Trigonal Mn3PO7 from first principles

The starting structure is that of Fe3PO7 (R3m), with Fe replaced by Mn.

Method
VASP relaxed the atoms and the lattice in PBE+U, with PBE PAW potentials (O, P, Mn_pv), a 520 eV cutoff, Gaussian smearing of 0.05 eV, U = 3.9 eV on Mn d and 5×5×5 k-points along the computed cell's own vectors. r2SCAN was run once at that geometry, with no U, from the same starting spins. The spins are collinear and spin–orbit coupling is left out, so no moment has an orbital part. An atom's moment is the part within a sphere round it, so the atoms' moments needn't add up to the cell's. In a test, such moments on V to Ni lay typically 0.2 to 0.4 μB from measured ordered moments. In a test, a search of spin orders like the one below ended with antiparallel spins for three in four known antiferromagnets, and with parallel ones for seven in eight ferromagnets.

Computing times, on virtual CPUs of a shared Intel Xeon server
Method | k-points | Work | Runs | Total CPU time
PBE+U (VASP) | 5×5×5 | 1 cell of 11 atoms, relaxed | 7 | 98 min
r2SCAN (VASP) | 5×5×5 | 1 cell of 11 atoms, fixed geometry | 1 | 6.1 min
A total includes any relaxation, mostly from another method's geometry, and further runs for band edges, spin states, other properties or references, whose cells and meshes can differ.

A machine-learned potential finds that the relaxed structure, once disturbed, distorts and gains about 54 meV per atom or more. In a metal, r2SCAN tends to overstate moments. The PBE+U formation energy is against the pure elements, each relaxed by the same method but with no U on Mn. It includes the fitted corrections of Wang et al. (2021) that the Materials Project uses: −0.687 eV for each O and −1.668 eV for each Mn. In a test on known compounds, such values lay typically 0.05 eV per atom from measured enthalpies, and over 0.18 in one case of ten. It doesn't show whether the crystal is stable against other compounds.

Results
Net spin moment of the 11-atom cell: PBE+U gives 12.00 μB, r2SCAN gives 12.00 μB
Formation energy: PBE+U gives −2.133 eV/atom
Volume: PBE+U gives 12.29 Å³ per atom

In PBE+U the state given has parallel spins, and no gap or one of under 0.1 eV. Its spins started with sizes of 5 μB on Mn. The crystal was first relaxed from a start with parallel spins, and two other patterns of signs were then tried at that geometry. The first state is the one given. The nearest other had antiparallel spins that cancel, and lay 85 meV per atom of Mn above it. An order that wasn't tried may lie lower. The relaxation kept the symmetry of the atoms and their starting spins. Any distortions of under 0.02 Å were then averaged out.

Structure
The crystal is trigonal (R3m). Its 11-atom cell in extended XYZ format, in Å:
11
Lattice="4.0982 2.3661 2.3232 -4.0982 2.3661 2.3232 0 -4.7322 2.3232" pbc="T T T"
O -2.812 1.623 2.738
O 2.812 1.623 2.738
O 0 -3.247 2.738
O 1.483 -0.856 3.305
O 0 0 5.371
O -1.483 -0.856 3.305
O 0 1.712 3.305
P 0 0 0.028
Mn 1.618 0.934 4.149
Mn -1.618 0.934 4.149
Mn 0 -1.868 4.149

Spin moments in μB, in the same order of atoms:
PBE+U: −0.02 −0.02 −0.02 −0.12 −0.10 −0.12 −0.12 0.02 4.03 4.03 4.03
r2SCAN: 0.02 0.02 0.02 −0.01 −0.05 −0.01 −0.01 0.03 3.84 3.84 3.84